Monoclinic La4Ir8Si3Ge5 from first principles

La4Ir8Si3Ge5 was modelled from LaIr2Ge2 (P4/nmm) by replacing 37.5% of the Ge by Si in an ordered pattern.

Method
VASP relaxed the cell in r2SCAN, with PBE PAW potentials (Si, Ge_d, La, Ir), a 500 eV cutoff, Gaussian smearing of 0.1 eV. A copy was also relaxed with the machine-learned potential PET-MAD-S 1.6.

Computing times, on virtual CPUs of a shared Intel Xeon server
Method | k-points | One run
r2SCAN (VASP) | 5×5×5 | 6.8 min on 16 CPUs
PET-MAD-S 1.6 | n/a | under 1 s on 1 CPU
One run is the wall time to compute the 20-atom cell from scratch, at fixed geometry with those k-points, plus any analysis of its bands, orbitals and charges, which differs between methods.

The density of states is a broadened average over interpolated bands, and can be 20% or more from the value at the Fermi level itself. The k-mesh alone can make changes of about 3% in the density of states, so its trend here is hardly resolved.

Structure
Monoclinic, C2 (No. 5), with a = 21.057 Å, b = 6.013 Å, c = 6.031 Å, β = 106.6°
Ge 2a (0, 0.244, 0), 2b (0, 0.756, 1/2), 2a (0, 0.754, 0), 4c (0.3149, 0.999, 0.066)
Si 2b (0, 0.244, 1/2), 4c (0.1872, 0.001, 0.438)
La 4c (0.1233, 0.000, 0.873), 4c (0.1218, 0.500, 0.372)
Ir 4c (1/4, 0.250, 0.257), 4c (0.2506, 0.250, 0.743), 4c (0.0671, 0.005, 0.322), 4c (0.0612, 0.494, 0.805)

Properties
Method | Formation energy (eV/atom) | Volume per atom (Å³) | Bulk modulus (GPa) | Density of states within 0.4 eV of E_F (states/eV per atom)
r2SCAN | −0.983 | 18.29 | n/a | 0.50
PET-MAD-S 1.6 | −0.967 | 18.23 | 134 | n/a

It has no band gap in r2SCAN.

Stability
At 0 K, PET-MAD-S 1.6 finds no imaginary vibration at the zone centre. Its r2SCAN energy of mixing from LaIr2Ge2 and LaIr2Si2 in the P4/nmm structure is −5 meV/atom.